Cd2YNbO6 (Fm-3m)

This crystal was built from Ba2YNbO6 (Fm-3m) by replacing Ba by Cd.

The geometry is from PBEsol (VASP, 520 eV cutoff) under symmetry constraints. Single-point runs followed with the hybrid r2SCAN0 (our DFT code). Values from the machine-learned potential SevenNet-l3i5 follow a separate relaxation.

Computing times, on virtual CPUs of a shared Intel Xeon (Granite Rapids) server
Method | k-points | One run
PBEsol (VASP) | 5×5×5 | not given
r2SCAN (our DFT code) | 5×5×5 | 42 s on 1 CPU
r2SCAN0 (our DFT code) | 3×3×3 | 1.9 min on 1 CPU
SevenNet-l3i5 | n/a | 2.1 s on 1 CPU
One run is the wall time to compute the 10-atom cell from scratch, at fixed geometry with those k-points, plus any analysis of its bands, orbitals and charges, which differs between methods.

A machine-learned potential finds that this structure, once disturbed, distorts and gains at least 337 meV per atom.

Property | Method and value
Band gap (eV) | PBEsol gives 0.00, r2SCAN0 gives 1.62
Formation energy (eV/atom) | PBEsol gives −1.974, SevenNet-l3i5 gives −1.859
Volume per atom (Å³) | PBEsol gives 13.93, SevenNet-l3i5 gives 14.74
Highest TO phonon at Γ (cm⁻¹) | PBEsol gives 886, SevenNet-l3i5 gives 845

It has no band gap in PBEsol.

At 0 K, PBEsol finds it unstable, with imaginary vibration at the zone centre (down to 312i cm⁻¹).

The crystal is cubic (Fm-3m). Its primitive cell in JSON:
{"lattice_angstrom": [[2.909, 4.114, -2.909], [2.909, 4.114, 2.909], [5.8181, 0.0, 0.0]], "species": ["O", "O", "O", "O", "O", "O", "Y", "Nb", "Cd", "Cd"], "fractional": [[0.7381, 0.7381, 0.2619], [0.7381, 0.2619, 0.7381], [0.2619, 0.7381, 0.2619], [0.7381, 0.2619, 0.2619], [0.2619, 0.2619, 0.7381], [0.2619, 0.7381, 0.7381], [0.0, 0.0, 0.0], [0.5, 0.5, 0.5], [0.25, 0.25, 0.25], [0.75, 0.75, 0.75]]}

Y has 6 O at 2.16 Å; Nb has 6 O at 1.96 Å.